Mn3Co3Pt2 (P-4m2)

The starting structure is that of Fe3Pt (P4/mmm), with Fe replaced by equal parts of Mn and Co in one ordered arrangement.

We optimised the atoms and lattice with plane-wave PBE in VASP, keeping the symmetry. For comparison we relaxed it with the machine-learned potential PET-OMat-S.

Computing times, on virtual CPUs of a shared server
Method | k-points | One run
PBE (VASP) | 10×10×5 | 2.7 min on 8 CPUs
PET-OMat-S | n/a | under 1 s on 1 CPU
One run is the wall time to compute the 8-atom cell from scratch, at fixed geometry with those k-points, plus any analysis of its bands, orbitals and charges, which differs between methods.

The formation energy's elemental references include antiferromagnetic fcc Mn. Bulk Mn3Co3Pt2 was computed with parallel spins. At its relaxed geometry under PBE, one antiparallel start ends within 15 meV per magnetic atom, so the true order is left open. The k-mesh alone can make changes of about 3% in the density of states, so its trend here is hardly resolved.

{"space_group": "P-4m2 (No. 115)", "abc_angstrom": [3.693, 3.693, 7.628], "angles": [90, 90, 90], "sites": [["Mn", "2g", 0, 0.5, 0.2602], ["Mn", "1a", 0, 0, 0], ["Co", "2g", 0.5, 0, 0.2594], ["Co", "1d", 0, 0, 0.5], ["Pt", "1b", 0.5, 0.5, 0], ["Pt", "1c", 0.5, 0.5, 0.5]]}

Property | Method and value
Formation energy (eV/atom) | PBE gives −0.057, PET-OMat-S gives −0.089
Spin moment per atom (μB) | PBE gives 1.81
Volume per atom (Å³) | PBE gives 13.00, PET-OMat-S gives 12.65
Bulk modulus (GPa) | PET-OMat-S gives 149

It has no band gap in PBE, and the states at the Fermi level are mainly Co d and Mn d. Local-orbital PBE in the program CP2K has no result, as it didn't converge within the allowed steps.

At 0 K, PET-OMat-S finds no imaginary vibration in a supercell of 32 atoms.